Relaxed structures: Hf2Ge

In Hf2Ge, every Hf atom was replaced by Mg, Al or Ga. Each began in the structure of Hf2Ge, and the atoms and the lattice relaxed within its symmetry.

Mg2Ge (I4/mcm), relaxed in PBEsol:
{"group": "I4/mcm", "cell": {"a": 6.582, "c": 5.671}, "sites": [["Ge", "4a", 0, 0, 0.25], ["Mg", "8h", 0.1646, 0.3354, 0.5]]}

Al2Ge (I4/mcm), relaxed in PBEsol:
{"group": "I4/mcm", "cell": {"a": 5.415, "c": 7.422}, "sites": [["Al", "8h", 0.1849, 0.3151, 0.5], ["Ge", "4a", 0, 0, 0.25]]}

Al2Ge (I4/mcm), held on the lattice of Hf2Ge, relaxed in PBEsol:
{"group": "I4/mcm", "cell": {"a": 6.545, "c": 5.262}, "sites": [["Al", "8h", 0.1477, 0.3523, 0], ["Ge", "4a", 0, 0, 0.25]]}
